Relaxed structures: MgPd5Ga

One point defect at a time was put into MgPd5Ga: Pd-on-Mg antisite; Mg-on-Pd antisite (12-fold site); Pd vacancy (11-fold site). The perfect cell has 28 atoms. Its lattice was held, and the atoms relaxed.

MgPd5Ga (P4/mmm), relaxed in r2SCAN:
{"group": "P4/mmm", "cell": {"a": 4.106, "c": 6.557}, "sites": [["Ga", "1d", 0.5, 0.5, 0.5], ["Mg", "1a", 0, 0, 0], ["Pd", "1c", 0.5, 0.5, 0], ["Pd", "4i", 0, 0.5, 0.2811]]}

MgPd5Ga (P4/mmm), relaxed in PBEsol:
{"group": "P4/mmm", "cell": {"a": 4.081, "c": 6.518}, "sites": [["Ga", "1d", 0.5, 0.5, 0.5], ["Mg", "1a", 0, 0, 0], ["Pd", "1c", 0.5, 0.5, 0], ["Pd", "4i", 0, 0.5, 0.2811]]}

MgPd5Ga (P4/mmm), relaxed in r2SCAN+D3(BJ):
{"group": "P4/mmm", "cell": {"a": 4.081, "c": 6.514}, "sites": [["Ga", "1d", 0.5, 0.5, 0.5], ["Mg", "1a", 0, 0, 0], ["Pd", "1c", 0.5, 0.5, 0], ["Pd", "4i", 0, 0.5, 0.281]]}

A neutral Pd-on-Mg antisite in MgPd5Ga (P4/mmm), 28-atom cell, relaxed in r2SCAN:
{"group": "I4/mmm", "cell": {"a": 8.212, "c": 13.113}, "sites": [["Ga", "8f", 0.25, 0.25, 0.25], ["Mg", "2b", 0, 0, 0.5], ["Mg", "4c", 0, 0.5, 0], ["Pd", "2a", 0, 0, 0], ["Pd", "8h", 0.2488, 0.2488, 0], ["Pd", "16n", 0, 0.2467, 0.1407], ["Pd", "16n", 0, 0.2518, 0.3598]]}

A neutral Pd-on-Mg antisite in MgPd5Ga (P4/mmm), 28-atom cell, relaxed in PBEsol:
{"group": "I4/mmm", "cell": {"a": 8.162, "c": 13.036}, "sites": [["Ga", "8f", 0.25, 0.25, 0.25], ["Mg", "2b", 0, 0, 0.5], ["Mg", "4c", 0, 0.5, 0], ["Pd", "2a", 0, 0, 0], ["Pd", "8h", 0.2484, 0.2484, 0], ["Pd", "16n", 0, 0.2457, 0.1404], ["Pd", "16n", 0, 0.2521, 0.3598]]}

A neutral Pd-on-Mg antisite in MgPd5Ga (P4/mmm), 28-atom cell, relaxed in r2SCAN+D3(BJ):
{"group": "I4/mmm", "cell": {"a": 8.162, "c": 13.027}, "sites": [["Ga", "8f", 0.25, 0.25, 0.25], ["Mg", "2b", 0, 0, 0.5], ["Mg", "4c", 0, 0.5, 0], ["Pd", "2a", 0, 0, 0], ["Pd", "8h", 0.2488, 0.2488, 0], ["Pd", "16n", 0, 0.2471, 0.1408], ["Pd", "16n", 0, 0.2516, 0.3599]]}

A neutral Mg-on-Pd antisite (12-fold site) in MgPd5Ga (P4/mmm), 28-atom cell, relaxed in r2SCAN:
{"group": "I4/mmm", "cell": {"a": 8.212, "c": 13.113}, "sites": [["Ga", "4d", 0, 0.5, 0.25], ["Ga", "4e", 0, 0, 0.2527], ["Mg", "2b", 0, 0, 0.5], ["Mg", "8h", 0.2384, 0.2384, 0], ["Pd", "2a", 0, 0, 0], ["Pd", "4c", 0, 0.5, 0], ["Pd", "16n", 0, 0.248, 0.3654], ["Pd", "16n", 0, 0.2504, 0.1444]]}

A neutral Mg-on-Pd antisite (12-fold site) in MgPd5Ga (P4/mmm), 28-atom cell, relaxed in PBEsol:
{"group": "I4/mmm", "cell": {"a": 8.162, "c": 13.036}, "sites": [["Ga", "4d", 0, 0.5, 0.25], ["Ga", "4e", 0, 0, 0.2525], ["Mg", "2b", 0, 0, 0.5], ["Mg", "8h", 0.2389, 0.2389, 0], ["Pd", "2a", 0, 0, 0], ["Pd", "4c", 0, 0.5, 0], ["Pd", "16n", 0, 0.2486, 0.3648], ["Pd", "16n", 0, 0.2503, 0.1441]]}

A neutral Mg-on-Pd antisite (12-fold site) in MgPd5Ga (P4/mmm), 28-atom cell, relaxed in r2SCAN+D3(BJ):
{"group": "I4/mmm", "cell": {"a": 8.162, "c": 13.027}, "sites": [["Ga", "4d", 0, 0.5, 0.25], ["Ga", "4e", 0, 0, 0.2527], ["Mg", "2b", 0, 0, 0.5], ["Mg", "8h", 0.2386, 0.2386, 0], ["Pd", "2a", 0, 0, 0], ["Pd", "4c", 0, 0.5, 0], ["Pd", "16n", 0, 0.2479, 0.3655], ["Pd", "16n", 0, 0.2504, 0.1443]]}

A neutral Pd vacancy (11-fold site) in MgPd5Ga (P4/mmm), 28-atom cell, relaxed in r2SCAN:
27
Lattice="0 8.2117 0 -8.2117 0 0 4.1058 4.1058 6.5566" pbc="T T T"
Mg 0 4.093 0.026
Mg 0 8.224 0.026
Pd -6.263 2.053 0.071
Pd -1.948 2.053 0.071
Pd -4.106 2.053 1.797
Pd -6.133 4.127 1.843
Pd -2.079 4.127 1.843
Pd -6.133 8.19 1.843
Pd -2.079 8.19 1.843
Pd -4.106 6.159 1.855
Pd 0 6.159 1.87
Ga -1.981 2.053 3.176
Ga 1.981 2.053 3.176
Ga -2.025 6.159 3.323
Ga 2.025 6.159 3.323
Pd -2.05 4.084 4.706
Pd 2.05 4.084 4.706
Pd -4.106 6.159 4.71
Pd -2.05 8.234 4.706
Pd 2.05 8.234 4.706
Pd -4.106 10.265 4.651
Pd 0 10.265 4.67
Pd 0 6.159 4.819
Pd -2.073 10.265 6.543
Pd 2.073 10.265 6.543
Mg 0 8.239 6.552
Mg 0 12.29 6.552

A neutral Pd vacancy (11-fold site) in MgPd5Ga (P4/mmm), 28-atom cell, relaxed in PBEsol:
27
Lattice="0 8.1622 0 -8.1622 0 0 4.0811 4.0811 6.5179" pbc="T T T"
Mg 0 4.06 0.04
Mg 0 8.183 0.04
Pd -6.211 2.041 0.067
Pd -1.951 2.041 0.067
Pd -4.081 2.041 1.805
Pd -6.079 4.109 1.83
Pd -2.083 4.109 1.83
Pd -4.081 6.122 1.834
Pd -6.079 8.135 1.83
Pd -2.083 8.135 1.83
Pd 0 6.122 1.866
Ga -1.934 2.041 3.142
Ga 1.934 2.041 3.142
Ga -2.018 6.122 3.305
Ga 2.018 6.122 3.305
Pd -4.081 10.203 4.612
Pd -2.044 4.053 4.676
Pd 2.044 4.053 4.676
Pd -4.081 6.122 4.686
Pd -2.044 8.19 4.676
Pd 2.044 8.19 4.676
Pd 0 10.203 4.677
Pd 0 6.122 4.778
Mg 0 8.178 6.508
Pd -2.075 10.203 6.504
Pd 2.075 10.203 6.504
Mg 0 12.228 6.508

A neutral Pd vacancy (11-fold site) in MgPd5Ga (P4/mmm), 28-atom cell, relaxed in r2SCAN+D3(BJ):
27
Lattice="0 8.1623 0 -8.1623 0 0 4.0812 4.0812 6.5136" pbc="T T T"
Mg 0 4.071 0.025
Mg 0 8.172 0.025
Pd -6.243 2.041 0.079
Pd -1.919 2.041 0.079
Pd -4.081 2.041 1.776
Pd -6.102 4.106 1.83
Pd -2.061 4.106 1.83
Pd -4.081 6.122 1.843
Pd -6.102 8.137 1.83
Pd -2.061 8.137 1.83
Pd 0 6.122 1.863
Ga -1.955 2.041 3.141
Ga 1.955 2.041 3.141
Ga -2.009 6.122 3.307
Ga 2.009 6.122 3.307
Pd -4.081 10.203 4.606
Pd 0 10.203 4.64
Pd -2.037 4.057 4.676
Pd 2.037 4.057 4.676
Pd -4.081 6.122 4.675
Pd -2.037 8.186 4.676
Pd 2.037 8.186 4.676
Pd 0 6.122 4.807
Mg 0 8.194 6.512
Pd -2.064 10.203 6.498
Pd 2.064 10.203 6.498
Mg 0 12.212 6.512
